Relaxed structures: Fe3GaN

In Fe3GaN, a fraction x of the Fe atoms was replaced by Ni. Every composition used one cell of 10 atoms with 6 of these sites, and the atoms and the lattice relaxed.

Fe3GaN (Pm-3m), relaxed in PBE (Quantum ESPRESSO) (doubtful):
{"group": "Pm-3m", "cell": {"a": 3.719}, "sites": [["Fe", "3d", 0, 0, 0.5], ["Ga", "1b", 0.5, 0.5, 0.5], ["N", "1a", 0, 0, 0]]}

Fe2NiGaN (P4/mmm), spin-polarized, relaxed in PBE (Quantum ESPRESSO):
{"group": "P4/mmm", "cell": {"a": 3.78, "c": 3.826}, "sites": [["Fe", "2f", 0, 0.5, 0], ["Ga", "1d", 0.5, 0.5, 0.5], ["N", "1a", 0, 0, 0], ["Ni", "1b", 0, 0, 0.5]]}

FeNi2GaN (P4/mmm), spin-polarized, relaxed in PBE (Quantum ESPRESSO):
{"group": "P4/mmm", "cell": {"a": 3.795, "c": 3.777}, "sites": [["Fe", "1b", 0, 0, 0.5], ["Ga", "1d", 0.5, 0.5, 0.5], ["N", "1a", 0, 0, 0], ["Ni", "2f", 0, 0.5, 0]]}

Ni3GaN (Pm-3m), relaxed in PBE (Quantum ESPRESSO):
{"group": "Pm-3m", "cell": {"a": 3.784}, "sites": [["Ga", "1b", 0.5, 0.5, 0.5], ["N", "1a", 0, 0, 0], ["Ni", "3d", 0, 0, 0.5]]}
